Monoclinic Bi3AsSb4Se6Te6 from first principles

Bi3AsSb4Se6Te6 was modelled from Bi2Sb2Se3Te3 (R3m) by replacing 25% of the Bi by As in an ordered pattern.

How was it computed?
PBE+D3(BJ): plane-wave DFT (VASP), gave the structure
HSE06: hybrid DFT (VASP), at the PBE+D3(BJ) geometry

Computing times, on virtual CPUs of a shared server
Method | k-points | One run
PBE+D3(BJ) (VASP) | 5×3×1 | 5.3 min on 2 CPUs
r2SCAN+rVV10 (VASP) | 5×3×1 | 25 min on 2 CPUs
HSE06 (VASP) | 3×2×1 | 5.2 min on 6 CPUs
One run is the wall time to compute the 20-atom cell from scratch, at fixed geometry with those k-points, plus any analysis of its bands, orbitals and charges, which differs between methods.

The HSE06 k-mesh misses a band edge, which was reached by a step of 0.09 eV along the PBE+D3(BJ) bands. Spin-orbit coupling is left out of the properties listed below, though the crystal holds Bi and Te.

What does the calculation predict?
Method | Band gap (eV) | Formation energy (eV/atom) | Volume per atom (Å³)
PBE+D3(BJ) | 0.26 | −0.227 | 29.02
HSE06 | 0.38 | n/a | n/a

The PBE+D3(BJ) gap is so narrow that the bands may be crossed or inverted.

What is known of its stability?
Its PBE+D3(BJ) energy of mixing from Bi2Sb2Se3Te3 and As2Sb2Se3Te3 in the Cm structure is +10 meV/atom.

Where are the atoms?
The crystal is monoclinic (Pm). Its primitive cell in extended XYZ format, in Å:
20
Lattice="4.1603 0 0 0 7.2225 0.0006 0 -2.4058 19.3179" pbc="T T T"
Se 0 -2.386 19.163
Se 2.08 1.221 19.148
Se 2.08 5.982 9.822
Se 0 2.443 9.894
Se 0 4.59 12.957
Se 2.08 1.411 13.064
Sb 2.08 3.628 17.37
Sb 0 0.018 17.339
Sb 0 4.81 8.009
Sb 2.08 1.206 8.13
Te 0 2.423 3.562
Te 2.08 6.037 3.569
Te 2.08 -1.191 15.575
Te 0 2.428 15.635
Te 2.08 3.585 6.285
Te 0 0.021 6.326
As 2.08 3.517 11.651
Bi 0 -0.019 11.572
Bi 0 4.828 1.717
Bi 2.08 1.209 1.717